Relaxed structures: TaMo3Si2Ge6

One point defect at a time was put into TaMo3Si2Ge6: Ta-on-Mo antisite (next to 5 Ge and 4 Si); Mo vacancy (next to 7 Ge and 2 Si). The perfect cell has 24 atoms. Its lattice was held, and the atoms relaxed.

A neutral Ta-on-Mo antisite (next to 5 Ge and 4 Si) in TaMo3Si2Ge6 (Pm), 24-atom cell, relaxed in r2SCAN:
24
Lattice="0 -6.8424 0 -6.3308 -3.4212 0.0138 0.0186 3.4212 -8.6217" pbc="T T T"
Ge -5.497 -5.132 -8.295
Ge -5.509 -1.711 -8.318
Ge -3.593 -3.396 -7.532
Ge -3.593 -0.025 -7.532
Mo -1.533 -1.711 -7.141
Ta -1.535 1.711 -7.124
Ta -4.75 -5.132 -5.794
Ta -4.788 -1.711 -5.797
Si -0.468 -3.403 -5.395
Si -0.468 -0.018 -5.395
Ge -2.286 -1.711 -4.661
Ge -2.274 -5.132 -4.628
Ge -3.978 -6.841 -3.901
Ge -3.978 -3.422 -3.901
Ge -5.901 -8.553 -3.2
Ge -5.898 -5.132 -3.195
Mo -1.552 -3.414 -2.8
Mo -1.552 -0.007 -2.8
Mo -4.752 -6.846 -1.475
Mo -4.752 -3.418 -1.475
Ge -2.699 -5.132 -1.104
Ge -2.699 -1.711 -1.096
Si -0.846 -6.825 -0.367
Si -0.846 -3.438 -0.367

A neutral Ta-on-Mo antisite (next to 5 Ge and 4 Si) in TaMo3Si2Ge6 (Pm), 24-atom cell, relaxed in PBEsol:
24
Lattice="0 -6.7972 0 -6.3024 -3.3986 0.0155 0.0209 3.3986 -8.5958" pbc="T T T"
Ge -5.464 -5.098 -8.265
Ge -5.477 -1.699 -8.288
Ge -3.561 -3.375 -7.504
Ge -3.561 -0.024 -7.504
Mo -1.52 -1.699 -7.115
Ta -1.525 1.699 -7.101
Ta -4.725 -5.098 -5.777
Ta -4.76 -1.699 -5.78
Si -0.451 -3.38 -5.384
Si -0.451 -0.018 -5.384
Ge -2.27 -1.699 -4.651
Ge -2.259 -5.098 -4.617
Ge -3.963 -6.797 -3.885
Ge -3.963 -3.399 -3.885
Ge -5.885 -8.496 -3.183
Ge -5.881 -5.098 -3.179
Mo -1.549 -3.392 -2.787
Mo -1.549 -0.007 -2.787
Mo -4.734 -6.801 -1.473
Mo -4.734 -3.395 -1.473
Ge -2.704 -5.098 -1.109
Ge -2.701 -1.699 -1.097
Si -0.846 -6.779 -0.369
Si -0.846 -3.417 -0.369

A neutral Mo vacancy (next to 7 Ge and 2 Si) in TaMo3Si2Ge6 (Pm), 24-atom cell, relaxed in r2SCAN:
23
Lattice="0 -6.8424 0 -6.3308 -3.4212 0.0138 0.0186 3.4212 -8.6217" pbc="T T T"
Ge -5.51 -5.148 -8.278
Ge -5.51 -1.695 -8.278
Ge -3.599 -3.421 -7.52
Ge -3.544 0 -7.536
Mo -1.554 -1.734 -7.144
Mo -1.554 1.734 -7.144
Ta -4.759 -5.147 -5.766
Ta -4.759 -1.695 -5.766
Si -0.416 0 -5.672
Si -0.464 -3.421 -5.4
Ge -2.227 -5.195 -4.593
Ge -2.227 -1.648 -4.593
Ge -3.982 -6.842 -3.863
Ge -3.975 -3.421 -3.903
Ge -5.924 -8.548 -3.156
Ge -5.924 -5.137 -3.156
Mo -1.545 -3.421 -2.815
Mo -4.79 -6.842 -1.427
Mo -4.757 -3.421 -1.45
Ge -2.718 -5.173 -1.159
Ge -2.718 -1.669 -1.159
Si -0.857 -6.842 -0.365
Si -0.877 -3.421 -0.359

A neutral Mo vacancy (next to 7 Ge and 2 Si) in TaMo3Si2Ge6 (Pm), 24-atom cell, relaxed in PBEsol:
23
Lattice="0 -6.7972 0 -6.3024 -3.3986 0.0155 0.0209 3.3986 -8.5958" pbc="T T T"
Ge -5.478 -5.116 -8.244
Ge -5.478 -1.681 -8.244
Ge -3.567 -3.399 -7.496
Ge -3.511 0 -7.511
Mo -1.541 -1.727 -7.115
Mo -1.541 1.727 -7.115
Ta -4.725 -5.115 -5.747
Ta -4.725 -1.682 -5.747
Si -0.391 0 -5.654
Si -0.452 -3.399 -5.384
Ge -2.209 -5.172 -4.579
Ge -2.209 -1.625 -4.579
Ge -3.947 -3.399 -3.885
Ge -3.984 -6.797 -3.834
Ge -5.922 -8.516 -3.134
Ge -5.922 -5.079 -3.134
Mo -1.539 -3.399 -2.801
Mo -4.787 -6.797 -1.423
Mo -4.729 -3.399 -1.448
Ge -2.715 -5.154 -1.182
Ge -2.715 -1.644 -1.182
Si -0.858 -6.797 -0.387
Si -0.883 -3.399 -0.355
